Relaxed structures: AgCl

The crystal structure of AgCl was changed from rocksalt to wurtzite or P21/m. The composition was held, and the atoms and the lattice relaxed within each structure's symmetry.

AgCl (Fm-3m), started as rocksalt, relaxed in WC (SIESTA):
{"group": "Fm-3m", "cell": {"a": 5.476}, "sites": [["Ag", "4a", 0, 0, 0], ["Cl", "4b", 0, 0, 0.5]]}

AgCl (P63mc), relaxed in PBEsol (Quantum ESPRESSO):
{"group": "P6_3mc", "cell": {"a": 4.198, "c": 6.687}, "sites": [["Ag", "2b", "1/3", "2/3", 0.996], ["Cl", "2b", "1/3", "2/3", 0.38]]}

AgCl (P63mc), relaxed in LDA (GPAW):
{"group": "P6_3mc", "cell": {"a": 4.115, "c": 6.562}, "sites": [["Ag", "2b", "1/3", "2/3", 0.9963], ["Cl", "2b", "1/3", "2/3", 0.3797]]}

AgCl (P63mc), relaxed in WC (SIESTA):
{"group": "P6_3mc", "cell": {"a": 4.243, "c": 6.712}, "sites": [["Ag", "2b", "1/3", "2/3", 0.9953], ["Cl", "2b", "1/3", "2/3", 0.3807]]}
